Relaxed structures: SrScPt2Zn

Films of SrScPt2Zn with (100) faces were cut to different thicknesses. Each has the bulk's composition, and bare surfaces. The in-plane lattice was held at the bulk's, and all atoms relaxed.

The (100) surface of SrScPt2Zn (I-4m2), 4.2 Å film, relaxed in r2SCAN:
10
Lattice="4.2115 0 0 0 11.945 0 0 0 15.0868" pbc="T T F"
Sc 0 2.726 6.329
Sr 2.106 6.097 6.295
Zn 0 9.258 6.749
Pt 2.106 1.229 6.868
Pt 2.106 10.553 7.004
Pt 0 4.581 8.082
Pt 0 7.201 8.219
Zn 2.106 3.285 8.338
Sr 0 0.124 8.792
Sc 2.106 8.698 8.758

The (100) surface of SrScPt2Zn (I-4m2), 4.2 Å film, relaxed in PBEsol:
10
Lattice="4.1735 0 0 0 11.8625 0 0 0 15.0868" pbc="T T F"
Sr 2.087 6.026 6.341
Sc 0 2.725 6.371
Zn 0 9.181 6.701
Pt 2.087 1.231 6.881
Pt 2.087 10.493 6.954
Pt 0 4.562 8.133
Pt 0 7.162 8.206
Zn 2.087 3.25 8.386
Sr 0 0.094 8.746
Sc 2.087 8.656 8.715

The (100) surface of SrScPt2Zn (I-4m2), 6.3 Å film, relaxed in r2SCAN:
15
Lattice="4.2115 0 0 0 11.945 0 0 0 17.1736" pbc="T T F"
Sc 0 2.821 6.516
Pt 2.106 10.557 6.509
Pt 2.106 1.278 6.637
Sr 2.106 6.051 6.63
Zn 0 9.13 6.587
Zn 2.106 2.981 8.587
Pt 0 4.56 8.587
Pt 0 7.364 8.587
Sc 2.106 9.077 8.587
Sr 0 11.904 8.587
Pt 2.106 1.278 10.536
Sr 2.106 6.051 10.543
Zn 0 9.13 10.586
Sc 0 2.821 10.657
Pt 2.106 10.557 10.665

The (100) surface of SrScPt2Zn (I-4m2), 6.3 Å film, relaxed in PBEsol:
15
Lattice="4.1735 0 0 0 11.8625 0 0 0 17.1736" pbc="T T F"
Sc 0 2.8 6.537
Pt 2.087 10.493 6.522
Zn 0 9.062 6.599
Pt 2.087 1.265 6.66
Sr 2.087 6.005 6.655
Zn 2.087 2.968 8.587
Pt 0 4.546 8.587
Pt 0 7.304 8.587
Sc 2.087 9.015 8.587
Sr 0 11.816 8.587
Pt 2.087 1.265 10.513
Sr 2.087 6.005 10.518
Sc 0 2.8 10.636
Zn 0 9.062 10.574
Pt 2.087 10.493 10.651

The (100) surface of SrScPt2Zn (I-4m2), 8.3 Å film, relaxed in r2SCAN:
20
Lattice="4.2115 0 0 0 11.945 0 0 0 19.2603" pbc="T T F"
Sc 0 2.785 6.442
Sr 2.106 6.105 6.526
Zn 0 9.167 6.635
Pt 2.106 10.543 6.609
Pt 2.106 1.252 6.662
Pt 0 4.594 8.379
Zn 2.106 2.989 8.548
Pt 0 7.333 8.48
Sc 2.106 9.017 8.665
Sr 0 11.912 8.657
Sc 0 3.044 10.595
Sr 2.106 5.94 10.603
Zn 0 8.961 10.713
Pt 2.106 1.361 10.78
Pt 2.106 10.566 10.881
Zn 2.106 3.195 12.625
Pt 0 7.225 12.598
Sr 0 0.133 12.734
Pt 0 4.571 12.651
Sc 2.106 8.757 12.818

The (100) surface of SrScPt2Zn (I-4m2), 8.3 Å film, relaxed in PBEsol:
20
Lattice="4.1735 0 0 0 11.8625 0 0 0 19.2603" pbc="T T F"
Sc 0 2.771 6.479
Sr 2.087 6.05 6.574
Zn 0 9.097 6.649
Pt 2.087 10.482 6.624
Pt 2.087 1.244 6.691
Pt 0 4.573 8.402
Pt 0 7.275 8.493
Zn 2.087 2.969 8.57
Sc 2.087 8.953 8.664
Sr 0 11.829 8.658
Sc 0 3.022 10.597
Sr 2.087 5.898 10.602
Zn 0 8.9 10.69
Pt 2.087 1.344 10.767
Pt 2.087 10.504 10.858
Zn 2.087 3.166 12.612
Pt 0 4.55 12.636
Pt 0 7.176 12.569
Sr 0 0.119 12.686
Sc 2.087 8.702 12.781

The (100) surface of SrScPt2Zn (I-4m2), 10.4 Å film, relaxed in r2SCAN:
25
Lattice="4.2115 0 0 0 11.945 0 0 0 21.3471" pbc="T T F"
Sc 0 2.812 6.468
Sr 2.106 6.057 6.539
Pt 2.106 1.276 6.647
Zn 0 9.15 6.579
Pt 2.106 10.556 6.554
Pt 0 4.592 8.443
Pt 0 7.333 8.48
Zn 2.106 2.996 8.574
Sc 2.106 8.998 8.583
Sr 0 11.93 8.592
Pt 2.106 1.373 10.674
Sc 0 3.018 10.674
Sr 2.106 5.958 10.674
Zn 0 8.893 10.674
Pt 2.106 10.619 10.674
Zn 2.106 2.996 12.773
Sc 2.106 8.998 12.764
Sr 0 11.93 12.755
Pt 0 4.592 12.904
Pt 0 7.333 12.868
Pt 2.106 1.276 14.701
Sr 2.106 6.057 14.809
Zn 0 9.15 14.768
Pt 2.106 10.556 14.794
Sc 0 2.812 14.879

The (100) surface of SrScPt2Zn (I-4m2), 10.4 Å film, relaxed in PBEsol:
25
Lattice="4.1735 0 0 0 11.8625 0 0 0 21.3471" pbc="T T F"
Sc 0 2.792 6.515
Sr 2.087 6.006 6.597
Zn 0 9.081 6.603
Pt 2.087 10.493 6.578
Pt 2.087 1.264 6.688
Pt 0 4.571 8.469
Pt 0 7.277 8.501
Zn 2.087 2.978 8.6
Sc 2.087 8.939 8.596
Sr 0 11.841 8.609
Pt 2.087 1.353 10.674
Sc 0 2.991 10.674
Sr 2.087 5.926 10.674
Zn 0 8.839 10.674
Pt 2.087 10.55 10.674
Zn 2.087 2.978 12.747
Sr 0 11.841 12.738
Pt 0 7.277 12.846
Sc 2.087 8.939 12.751
Pt 0 4.571 12.878
Pt 2.087 1.264 14.659
Zn 0 9.081 14.744
Sc 0 2.792 14.832
Sr 2.087 6.006 14.751
Pt 2.087 10.493 14.77
